Relaxed structures: Sr4Sb2N

Films of Sr4Sb2N with (100) faces were cut to different thicknesses. Each has the bulk's composition, and bare surfaces. Indices refer to the conventional cell of the ordered crystal (I4/mmm). The in-plane lattice was held at the bulk's, and all atoms relaxed.

Sr4Sb2N (I4/mmm), relaxed in PBEsol:
{"group": "I4/mmm", "cell": {"a": 5.023, "c": 16.817}, "sites": [["N", "2a", 0, 0, 0], ["Sb", "4e", 0, 0, 0.3617], ["Sr", "4c", 0, 0.5, 0], ["Sr", "4e", 0, 0, 0.1629]]}

The (100) surface of Sr4Sb2N (I4/mmm), 5.0 Å film, relaxed in r2SCAN:
14
Lattice="17.0474 0 0 0 5.0779 0 0 0 15.5111" pbc="T T F"
Sr 0 0 6.123
Sb 2.399 2.539 6.568
Sb 14.649 2.539 6.568
Sr 8.524 0 6.655
Sr 5.817 2.539 6.897
N 8.524 2.539 6.884
Sr 11.23 2.539 6.897
N 0 0 8.627
Sr 2.706 0 8.614
Sr 14.341 0 8.614
Sb 6.125 0 8.943
Sb 10.922 0 8.943
Sr 0 2.539 8.857
Sr 8.524 2.539 9.388

The (100) surface of Sr4Sb2N (I4/mmm), 5.0 Å film, relaxed in PBEsol:
14
Lattice="16.8168 0 0 0 5.0229 0 0 0 15.5111" pbc="T T F"
Sr 0 0 6.156
Sr 8.408 0 6.631
Sb 2.354 2.511 6.601
Sb 14.463 2.511 6.601
Sr 5.746 2.511 6.878
N 8.408 2.511 6.883
Sr 11.07 2.511 6.878
N 0 0 8.629
Sr 2.662 0 8.633
Sr 14.155 0 8.633
Sb 6.055 0 8.91
Sb 10.762 0 8.91
Sr 0 2.511 8.88
Sr 8.408 2.511 9.355

The (100) surface of Sr4Sb2N (I4/mmm), 7.5 Å film, relaxed in r2SCAN:
21
Lattice="17.0474 0 0 0 5.0779 0 0 0 18.0223" pbc="T T F"
Sr 0 0 6.437
Sr 8.524 0 6.364
N 8.524 2.539 6.506
Sb 2.447 2.539 6.712
Sb 14.6 2.539 6.712
Sr 5.758 2.539 6.82
Sr 11.289 2.539 6.82
N 0 0 9.011
Sr 2.71 0 9.011
Sb 6.207 0 9.011
Sb 10.84 0 9.011
Sr 14.338 0 9.011
Sr 0 2.539 9.011
Sr 8.524 2.539 9.011
Sr 5.758 2.539 11.202
Sr 11.289 2.539 11.202
Sb 2.447 2.539 11.31
Sb 14.6 2.539 11.31
N 8.524 2.539 11.516
Sr 0 0 11.585
Sr 8.524 0 11.659

The (100) surface of Sr4Sb2N (I4/mmm), 7.5 Å film, relaxed in PBEsol:
21
Lattice="16.8168 0 0 0 5.0229 0 0 0 18.0223" pbc="T T F"
Sr 8.408 0 6.376
Sr 0 0 6.467
N 8.408 2.511 6.528
Sb 2.409 2.511 6.752
Sr 5.686 2.511 6.838
Sr 11.131 2.511 6.838
Sb 14.407 2.511 6.752
N 0 0 9.011
Sr 2.675 0 9.011
Sb 6.135 0 9.011
Sb 10.682 0 9.011
Sr 14.142 0 9.011
Sr 0 2.511 9.011
Sr 8.408 2.511 9.011
Sr 5.686 2.511 11.184
Sr 11.131 2.511 11.184
Sb 2.409 2.511 11.27
Sb 14.407 2.511 11.27
N 8.408 2.511 11.494
Sr 0 0 11.555
Sr 8.408 0 11.647

The (100) surface of Sr4Sb2N (I4/mmm), 10.0 Å film, relaxed in r2SCAN:
28
Lattice="17.0474 0 0 0 5.0779 0 0 0 20.5334" pbc="T T F"
Sr 0 0 6.267
Sr 8.524 0 6.44
Sb 2.433 2.539 6.582
N 8.524 2.539 6.571
Sb 14.615 2.539 6.582
Sr 5.775 2.539 6.831
Sr 11.273 2.539 6.831
N 0 0 8.802
Sr 2.754 0 8.929
Sr 14.294 0 8.929
Sr 0 2.539 8.902
Sb 6.186 0 8.964
Sb 10.861 0 8.964
Sr 8.524 2.539 9.114
Sr 0 0 11.419
Sr 8.524 0 11.631
Sb 2.337 2.539 11.569
Sr 5.77 2.539 11.605
Sr 11.277 2.539 11.605
Sb 14.71 2.539 11.569
N 8.524 2.539 11.731
Sr 2.749 0 13.703
Sr 14.298 0 13.703
N 0 0 13.963
Sb 6.091 0 13.952
Sb 10.956 0 13.952
Sr 0 2.539 14.093
Sr 8.524 2.539 14.266

The (100) surface of Sr4Sb2N (I4/mmm), 10.0 Å film, relaxed in PBEsol:
28
Lattice="16.8168 0 0 0 5.0229 0 0 0 20.5334" pbc="T T F"
Sr 0 0 6.323
Sr 8.408 0 6.455
Sb 2.391 2.511 6.645
N 8.408 2.511 6.603
Sb 14.425 2.511 6.645
Sr 5.702 2.511 6.853
Sr 11.114 2.511 6.853
N 0 0 8.822
Sr 0 2.511 8.936
Sr 2.714 0 8.954
Sb 6.111 0 8.97
Sb 10.706 0 8.97
Sr 14.102 0 8.954
Sr 8.408 2.511 9.115
Sr 0 0 11.418
Sr 8.408 0 11.598
Sb 2.297 2.511 11.564
Sr 5.694 2.511 11.579
Sr 11.123 2.511 11.579
Sb 14.519 2.511 11.564
N 8.408 2.511 11.711
Sr 2.706 0 13.681
Sr 14.111 0 13.681
N 0 0 13.93
Sb 6.017 0 13.889
Sb 10.8 0 13.889
Sr 0 2.511 14.078
Sr 8.408 2.511 14.21

The (100) surface of Sr4Sb2N (I4/mmm), 12.6 Å film, relaxed in r2SCAN:
35
Lattice="17.0474 0 0 0 5.0779 0 0 0 23.0446" pbc="T T F"
Sr 0 0 6.348
Sr 8.524 0 6.381
N 8.524 2.539 6.49
Sb 2.409 2.539 6.678
Sb 14.639 2.539 6.678
Sr 5.747 2.539 6.811
Sr 11.3 2.539 6.811
N 0 0 8.904
Sb 6.171 0 8.939
Sb 10.877 0 8.939
Sr 2.742 0 9.003
Sr 14.305 0 9.003
Sr 0 2.539 8.988
Sr 8.524 2.539 9.017
Sr 0 0 11.522
Sr 8.524 0 11.522
Sb 2.373 2.539 11.522
Sr 5.758 2.539 11.522
N 8.524 2.539 11.522
Sr 11.29 2.539 11.522
Sb 14.675 2.539 11.522
Sr 2.742 0 14.041
Sr 14.305 0 14.041
Sr 8.524 2.539 14.028
N 0 0 14.141
Sb 6.171 0 14.106
Sb 10.877 0 14.106
Sr 0 2.539 14.056
Sr 5.747 2.539 16.234
Sr 11.3 2.539 16.234
Sb 2.409 2.539 16.367
Sb 14.639 2.539 16.367
N 8.524 2.539 16.554
Sr 0 0 16.696
Sr 8.524 0 16.664

The (100) surface of Sr4Sb2N (I4/mmm), 12.6 Å film, relaxed in PBEsol:
35
Lattice="16.8168 0 0 0 5.0229 0 0 0 23.0446" pbc="T T F"
Sr 0 0 6.409
Sr 8.408 0 6.42
N 8.408 2.511 6.54
Sb 2.371 2.511 6.752
Sb 14.446 2.511 6.752
Sr 5.677 2.511 6.851
Sr 11.14 2.511 6.851
N 0 0 8.929
Sr 2.706 0 9.037
Sb 6.095 0 8.965
Sb 10.721 0 8.965
Sr 14.111 0 9.037
Sr 0 2.511 9.027
Sr 8.408 2.511 9.038
Sr 0 0 11.522
Sr 8.408 0 11.522
Sb 2.34 2.511 11.522
Sr 5.683 2.511 11.522
N 8.408 2.511 11.522
Sr 11.134 2.511 11.522
Sb 14.477 2.511 11.522
Sr 2.706 0 14.007
Sr 14.111 0 14.007
Sr 0 2.511 14.017
Sr 8.408 2.511 14.006
N 0 0 14.116
Sb 6.095 0 14.08
Sb 10.721 0 14.08
Sr 5.677 2.511 16.193
Sr 11.14 2.511 16.193
Sb 2.371 2.511 16.292
Sb 14.446 2.511 16.292
N 8.408 2.511 16.504
Sr 0 0 16.636
Sr 8.408 0 16.625
